Relaxed structures: WN

Films of WN with (10-10) faces were cut to different thicknesses. Each has the bulk's composition, and bare surfaces. The in-plane lattice was held at the bulk's, and all atoms relaxed.

The (10-10) surface of WN (P63mc), 5.0 Å film, relaxed in r2SCAN (VASP) (doubtful: the cells may differ in a second way, such as a distortion that only some of them made, so their differences needn't come from the stated change):
8
Lattice="2.9035 0 0 0 6.4423 0 0 0 16.335" pbc="T T F"
N 0 0.298 6.459
N 1.452 3.519 6.459
W 0 2.118 7.023
W 1.452 5.339 7.023
W 1.452 2.118 9.312
W 0 5.339 9.312
N 1.452 0.298 9.876
N 0 3.519 9.876

The (10-10) surface of WN (P63mc), 7.5 Å film, relaxed in r2SCAN (VASP) (doubtful: the cells may differ in a second way, such as a distortion that only some of them made, so their differences needn't come from the stated change):
12
Lattice="2.9035 0 0 0 6.4423 0 0 0 18.8363" pbc="T T F"
N 1.452 3.364 6.452
W 1.452 5.273 6.699
N 0 0.311 7.083
W 0 2.264 7.411
W 0 5.471 8.96
N 0 3.448 9.057
N 1.452 0.227 9.78
W 1.452 2.25 9.877
W 1.452 5.486 11.426
N 1.452 3.532 11.753
W 0 2.052 12.137
N 0 0.143 12.385

The (10-10) surface of WN (P63mc), 10.0 Å film, relaxed in r2SCAN (VASP) (doubtful: the cells may differ in a second way, such as a distortion that only some of them made, so their differences needn't come from the stated change):
16
Lattice="2.9035 0 0 0 6.4423 0 0 0 21.3376" pbc="T T F"
N 0 0.625 6.303
N 1.452 3.765 6.456
W 1.452 5.689 6.834
W 0 2.405 7.106
N 0 3.247 8.994
W 0 5.217 9.075
W 1.452 1.797 9.556
N 1.452 6.245 10.118
N 1.452 3.024 11.22
W 1.452 5.018 11.781
N 0 0.026 12.343
W 0 1.996 12.263
W 0 5.626 14.232
W 1.452 2.468 14.504
N 1.452 0.543 14.881
N 0 3.846 15.034
